Relaxed structures: LaLuAl2O6

Hydrostatic pressure was applied to LaLuAl2O6. The atoms and the lattice relaxed at each pressure.

LaLuAl2O6 (P-3m1), unstable to distortion according to a learned potential, relaxed in r2SCAN (VASP):
{"group": "P-3m1", "cell": {"a": 3.541, "c": 11.405}, "sites": [["Al", "2d", "1/3", "2/3", 0.2391], ["La", "1b", 0, 0, 0.5], ["Lu", "1a", 0, 0, 0], ["O", "2c", 0, 0, 0.2385], ["O", "2d", "1/3", "2/3", 0.0835], ["O", "2d", "1/3", "2/3", 0.3965]]}

LaLuAl2O6 (P-3m1), unstable to distortion according to a learned potential, relaxed in PBEsol (GPAW):
{"group": "P-3m1", "cell": {"a": 3.536, "c": 11.411}, "sites": [["Al", "2d", "1/3", "2/3", 0.2394], ["La", "1b", 0, 0, 0.5], ["Lu", "1a", 0, 0, 0], ["O", "2c", 0, 0, 0.2387], ["O", "2d", "1/3", "2/3", 0.0825], ["O", "2d", "1/3", "2/3", 0.398]]}

LaLuAl2O6 (P-3m1), at 3 GPa, relaxed in r2SCAN (VASP):
{"group": "P-3m1", "cell": {"a": 3.515, "c": 11.38}, "sites": [["Al", "2d", "1/3", "2/3", 0.2391], ["La", "1b", 0, 0, 0.5], ["Lu", "1a", 0, 0, 0], ["O", "2c", 0, 0, 0.2385], ["O", "2d", "1/3", "2/3", 0.0836], ["O", "2d", "1/3", "2/3", 0.3963]]}

LaLuAl2O6 (P-3m1), at 3 GPa, relaxed in PBEsol (GPAW):
{"group": "P-3m1", "cell": {"a": 3.511, "c": 11.381}, "sites": [["Al", "2d", "1/3", "2/3", 0.2393], ["La", "1b", 0, 0, 0.5], ["Lu", "1a", 0, 0, 0], ["O", "2c", 0, 0, 0.2388], ["O", "2d", "1/3", "2/3", 0.0825], ["O", "2d", "1/3", "2/3", 0.3977]]}

LaLuAl2O6 (P-3m1), at 6 GPa, relaxed in r2SCAN (VASP):
{"group": "P-3m1", "cell": {"a": 3.49, "c": 11.36}, "sites": [["Al", "2d", "1/3", "2/3", 0.2391], ["La", "1b", 0, 0, 0.5], ["Lu", "1a", 0, 0, 0], ["O", "2c", 0, 0, 0.2386], ["O", "2d", "1/3", "2/3", 0.0837], ["O", "2d", "1/3", "2/3", 0.396]]}

LaLuAl2O6 (P-3m1), at 6 GPa, relaxed in PBEsol (GPAW):
{"group": "P-3m1", "cell": {"a": 3.488, "c": 11.352}, "sites": [["Al", "2d", "1/3", "2/3", 0.2392], ["La", "1b", 0, 0, 0.5], ["Lu", "1a", 0, 0, 0], ["O", "2c", 0, 0, 0.2388], ["O", "2d", "1/3", "2/3", 0.0826], ["O", "2d", "1/3", "2/3", 0.3974]]}

LaLuAl2O6 (P-3m1), at 9 GPa, relaxed in r2SCAN (VASP):
{"group": "P-3m1", "cell": {"a": 3.468, "c": 11.338}, "sites": [["Al", "2d", "1/3", "2/3", 0.239], ["La", "1b", 0, 0, 0.5], ["Lu", "1a", 0, 0, 0], ["O", "2c", 0, 0, 0.2386], ["O", "2d", "1/3", "2/3", 0.0838], ["O", "2d", "1/3", "2/3", 0.3957]]}

LaLuAl2O6 (P-3m1), at 9 GPa, relaxed in PBEsol (GPAW):
{"group": "P-3m1", "cell": {"a": 3.466, "c": 11.326}, "sites": [["Al", "2d", "1/3", "2/3", 0.2392], ["La", "1b", 0, 0, 0.5], ["Lu", "1a", 0, 0, 0], ["O", "2c", 0, 0, 0.2388], ["O", "2d", "1/3", "2/3", 0.0826], ["O", "2d", "1/3", "2/3", 0.3971]]}

LaLuAl2O6 (P-3m1), at 12 GPa, relaxed in r2SCAN (VASP):
{"group": "P-3m1", "cell": {"a": 3.448, "c": 11.316}, "sites": [["Al", "2d", "1/3", "2/3", 0.239], ["La", "1b", 0, 0, 0.5], ["Lu", "1a", 0, 0, 0], ["O", "2c", 0, 0, 0.2387], ["O", "2d", "1/3", "2/3", 0.0839], ["O", "2d", "1/3", "2/3", 0.3954]]}

LaLuAl2O6 (P-3m1), at 12 GPa, relaxed in PBEsol (GPAW):
{"group": "P-3m1", "cell": {"a": 3.446, "c": 11.3}, "sites": [["Al", "2d", "1/3", "2/3", 0.2391], ["La", "1b", 0, 0, 0.5], ["Lu", "1a", 0, 0, 0], ["O", "2c", 0, 0, 0.2388], ["O", "2d", "1/3", "2/3", 0.0827], ["O", "2d", "1/3", "2/3", 0.3969]]}
